Relaxed structures: Pb6S3SeTe2

Biaxial strain was applied to Pb6S3SeTe2 in the (100) plane. Positive strain is tensile. Indices refer to the conventional cell of the ordered crystal (C2/m). The atoms and the rest of the lattice relaxed, so that the only stress is the imposed one.

Pb6S3SeTe2 (C2/m), -1% biaxial strain in the (100) plane, relaxed in PBE:
{"group": "C2/m", "cell": {"a": 14.667, "b": 4.358, "c": 12.341, "beta": 114.86}, "sites": [["Pb", "4i", 0.0129, 0.5, 0.2556], ["Pb", "4i", 0.1545, 0, 0.0876], ["Pb", "4i", 0.1685, 0, 0.5758], ["S", "2b", 0, 0.5, 0], ["S", "4i", 0.1723, 0, 0.3376], ["Se", "2d", 0, 0.5, 0.5], ["Te", "4i", 0.1648, 0, 0.8337]]}

Pb6S3SeTe2 (C2/m), -0.5% biaxial strain in the (100) plane, relaxed in PBE:
{"group": "C2/m", "cell": {"a": 14.636, "b": 4.38, "c": 12.403, "beta": 115.05}, "sites": [["Pb", "4i", 0.013, 0.5, 0.2557], ["Pb", "4i", 0.1545, 0, 0.0875], ["Pb", "4i", 0.1686, 0, 0.5759], ["S", "2b", 0, 0.5, 0], ["S", "4i", 0.1722, 0, 0.3377], ["Se", "2d", 0, 0.5, 0.5], ["Te", "4i", 0.1648, 0, 0.8336]]}

Pb6S3SeTe2 (C2/m), +0.5% biaxial strain in the (100) plane, relaxed in PBE:
{"group": "C2/m", "cell": {"a": 14.576, "b": 4.424, "c": 12.528, "beta": 115.42}, "sites": [["Pb", "4i", 0.0132, 0.5, 0.2561], ["Pb", "4i", 0.1544, 0, 0.0873], ["Pb", "4i", 0.1686, 0, 0.5759], ["S", "2b", 0, 0.5, 0], ["S", "4i", 0.1722, 0, 0.3379], ["Se", "2d", 0, 0.5, 0.5], ["Te", "4i", 0.1647, 0, 0.8336]]}

Pb6S3SeTe2 (C2/m), +1% biaxial strain in the (100) plane, relaxed in PBE:
{"group": "C2/m", "cell": {"a": 14.547, "b": 4.446, "c": 12.59, "beta": 115.61}, "sites": [["Pb", "4i", 0.0133, 0.5, 0.2564], ["Pb", "4i", 0.1543, 0, 0.0872], ["Pb", "4i", 0.1687, 0, 0.5759], ["S", "2b", 0, 0.5, 0], ["S", "4i", 0.1721, 0, 0.338], ["Se", "2d", 0, 0.5, 0.5], ["Te", "4i", 0.1647, 0, 0.8336]]}

Pb6S3SeTe2 (C2/m), +1% biaxial strain in the (100) plane, other dimensions held, relaxed in PBE:
{"group": "C2/m", "cell": {"a": 14.632, "b": 4.446, "c": 12.59, "beta": 115.46}, "sites": [["Pb", "4i", 0.013, 0.5, 0.2563], ["Pb", "4i", 0.1543, 0, 0.0871], ["Pb", "4i", 0.1688, 0, 0.5758], ["S", "2b", 0, 0.5, 0], ["S", "4i", 0.172, 0, 0.338], ["Se", "2d", 0, 0.5, 0.5], ["Te", "4i", 0.1648, 0, 0.8336]]}
